LaScO2 (R-3m)

LaScO2 was derived from LuScO2 (R-3m) by replacing Lu by La.

We optimised the atoms and lattice with plane-wave PBEsol in our DFT code, keeping the symmetry. For comparison we relaxed it with the machine-learned potential SevenNet-l3i5, r2SCAN (our DFT code) and MS-B86bl (VASP).

Computing times, on virtual CPUs of a shared AMD EPYC server
Method | k-points | One run
PBEsol (our DFT code) | 12×12×12 | 24 s on 1 CPU
r2SCAN (our DFT code) | 12×12×12 | 25 s on 1 CPU
MS-B86bl (VASP) | 12×12×12 | not given
HSE06 (our DFT code) | 11×11×11 | 3.1 min on 12 CPUs
SevenNet-l3i5 | n/a | under 1 s on 1 CPU
One run is the wall time to compute the 4-atom cell from scratch, at fixed geometry with those k-points, plus any analysis of its bands, orbitals and charges, which differs between methods.

MS-B86bl is a meta-GGA “made simple”, meant for molecules on metals.

data_LaScO2
_symmetry_space_group_name_H-M 'R-3m'
_symmetry_Int_Tables_number 166
_cell_length_a 3.806
_cell_length_b 3.806
_cell_length_c 18.207
_cell_angle_alpha 90
_cell_angle_beta 90
_cell_angle_gamma 120
loop_
_atom_site_label
_atom_site_fract_x
_atom_site_fract_y
_atom_site_fract_z
O1 0 0 0.3913
Sc1 0 0 0.5
La1 0 0 0

La has 6 O at 2.44 Å.

Property | PBEsol | SevenNet-l3i5 | r2SCAN | MS-B86bl
Formation energy (eV/atom) | −2.887 | −2.861 | −3.065 | −2.788
Volume per atom (Å³) | 19.03 | 19.80 | 19.55 | 19.76
Bulk modulus (GPa) | n/a | 111 | 105 | n/a
Shear modulus (GPa) | n/a | 35 | 45 | n/a
Debye temperature from elasticity (K) | n/a | 345 | 388 | n/a
Highest TO phonon at Γ (cm⁻¹) | 604 | 562 | 608 | n/a

It has no band gap in PBEsol.

At 0 K, PBEsol finds no imaginary vibration at the zone centre, though SevenNet-l3i5 finds it unstable, with imaginary vibration in a supercell of 32 atoms (down to 98i cm⁻¹).